Relaxed structures: HfMoN2

The amount of V in HfMoN2 was varied, by putting it in place of one Mo atom in cells of 32 and 16 atoms. In each cell the atoms and the lattice relaxed.

V substituting for Mo in HfMoN2 (P-6m2), 12.5% V, relaxed in r2SCAN (VASP):
{"group": "P3m1", "cell": {"a": 6.295, "c": 10.207}, "sites": [["Hf", "1c", "2/3", "1/3", 0.3584], ["Hf", "1c", "2/3", "1/3", 0.6474], ["Hf", "3d", 0.1669, 0.3338, 0.6418], ["Hf", "3d", 0.1671, 0.3343, 0.3574], ["Mo", "1a", 0, 0, 0.1202], ["Mo", "3d", 0.0013, 0.5006, 0.1267], ["Mo", "3d", 0.5009, 0.0018, 0.8696], ["N", "1a", 0, 0, 0.4998], ["N", "1b", "1/3", "2/3", 0.2475], ["N", "1b", "1/3", "2/3", 0.7531], ["N", "1c", "2/3", "1/3", 0.0014], ["N", "3d", 0.1642, 0.3285, 0.9973], ["N", "3d", 0.3197, 0.1599, 0.7556], ["N", "3d", 0.3314, 0.1657, 0.2485], ["N", "3d", 0.5002, 0.0003, 0.5003], ["V", "1a", 0, 0, 0.8806]]}

V substituting for Mo in HfMoN2 (P-6m2), 12.5% V, relaxed in PBEsol (VASP):
{"group": "P3m1", "cell": {"a": 6.22, "c": 10.222}, "sites": [["Hf", "1c", "2/3", "1/3", 0.3599], ["Hf", "1c", "2/3", "1/3", 0.6454], ["Hf", "3d", 0.1665, 0.333, 0.641], ["Hf", "3d", 0.1672, 0.3344, 0.3585], ["Mo", "1a", 0, 0, 0.1212], ["Mo", "3d", 0.0013, 0.5006, 0.8695], ["Mo", "3d", 0.5005, 0.0009, 0.1277], ["N", "1a", 0, 0, 0.4997], ["N", "1b", "1/3", "2/3", 0.2427], ["N", "1b", "1/3", "2/3", 0.755], ["N", "1c", "2/3", "1/3", 0.999], ["N", "3d", 0.1646, 0.3293, 0.9987], ["N", "3d", 0.3222, 0.1611, 0.7598], ["N", "3d", 0.3318, 0.1659, 0.245], ["N", "3d", 0.5003, 0.0005, 0.5006], ["V", "1a", 0, 0, 0.8747]]}

V substituting for Mo in HfMoN2 (P-6m2), 25% V, relaxed in r2SCAN (VASP):
16
Lattice="3.1274 0 0 -1.5637 2.7084 0 0 0 20.4952" pbc="T T T"
N 1.564 0.903 0.003
Mo 0 1.806 1.312
N 0 0 2.574
Hf 1.564 0.903 3.727
N 0 1.806 5.153
Hf 1.564 0.903 6.635
N 0 0 7.828
V 0 1.806 8.916
N 1.564 0.903 10.194
Mo 0 1.806 11.451
N 0 0 12.769
Hf 1.564 0.903 13.868
N 0 1.806 15.352
Hf 1.564 0.903 16.786
N 0 0 17.934
Mo 0 1.806 19.212

V substituting for Mo in HfMoN2 (P-6m2), 25% V, relaxed in PBEsol (VASP):
16
Lattice="3.0898 0 0 -1.5449 2.6759 0 0 0 20.5206" pbc="T T T"
N 1.545 0.892 0.004
Mo 0 1.784 1.336
N 0 0 2.541
Hf 1.545 0.892 3.745
N 0 1.784 5.166
Hf 1.545 0.892 6.638
N 0 0 7.873
V 0 1.784 8.917
N 1.545 0.892 10.206
Mo 0 1.784 11.476
N 0 0 12.736
Hf 1.545 0.892 13.899
N 0 1.784 15.363
Hf 1.545 0.892 16.793
N 0 0 17.997
Mo 0 1.784 19.215
